Relaxed structures: Ba2F2BrCl

In Ba2F2BrCl, one Cl atom in 4 was replaced by O or Se. All runs used one cell of 24 atoms, in which the atoms and the lattice relaxed.

Ba2F2BrCl (P4mm), relaxed in PBEsol (GPAW):
{"group": "P4mm", "cell": {"a": 4.407, "c": 7.294}, "sites": [["Ba", "1a", 0, 0, 0.7998], ["Ba", "1b", 0.5, 0.5, 0.1979], ["Br", "1a", 0, 0, 0.3543], ["Cl", "1b", 0.5, 0.5, 0.6506], ["F", "2c", 0, 0.5, 0.9987]]}

O substituting for Cl in Ba2F2BrCl (P4mm), 1 in 4, spin-polarized, relaxed in PBEsol (GPAW):
{"group": "I4mm", "cell": {"a": 8.66, "c": 14.998}, "sites": [["Ba", "2a", 0, 0, 0.4226], ["Ba", "2a", 0, 0, 0.8933], ["Ba", "4b", 0, 0.5, 0.4019], ["Ba", "8c", 0.2394, 0.2394, 0.1035], ["Br", "8c", 0.2394, 0.2394, 0.3209], ["Cl", "2a", 0, 0, 0.6751], ["Cl", "4b", 0, 0.5, 0.178], ["F", "8d", 0, 0.2464, 0.9952], ["F", "8d", 0, 0.2579, 0.5083], ["O", "2a", 0, 0, 0.1377]]}

Se substituting for Cl in Ba2F2BrCl (P4mm), 1 in 4, spin-polarized, relaxed in PBEsol (GPAW):
{"group": "I4mm", "cell": {"a": 8.831, "c": 14.72}, "sites": [["Ba", "2a", 0, 0, 0.4084], ["Ba", "2a", 0, 0, 0.8994], ["Ba", "4b", 0, 0.5, 0.4013], ["Ba", "8c", 0.249, 0.249, 0.6006], ["Br", "8c", 0.2475, 0.2475, 0.3227], ["Cl", "2a", 0, 0, 0.6746], ["Cl", "4b", 0, 0.5, 0.1747], ["F", "8d", 0, 0.2484, 0.9993], ["F", "8d", 0, 0.2514, 0.5012], ["Se", "2a", 0, 0, 0.1703]]}
